Relaxed structures: AuCu2Sn

In AuCu2Sn, every Cu atom was replaced by Ni or Ag. Each began in the structure of AuCu2Sn, and the atoms and the lattice relaxed within its symmetry.

AuAg2Sn (Amm2), held on the lattice of AuCu2Sn, relaxed in PBE (VASP):
{"group": "Amm2", "cell": {"a": 4.353, "b": 5.946, "c": 10.238}, "sites": [["Ag", "2a", 0, 0, 0.8353], ["Ag", "2b", 0.5, 0, 0.1616], ["Ag", "4d", 0, 0.2472, 0.0847], ["Au", "4e", 0.5, 0.2478, 0.9173], ["Sn", "2a", 0, 0, 0.3334], ["Sn", "2b", 0.5, 0, 0.6657]]}
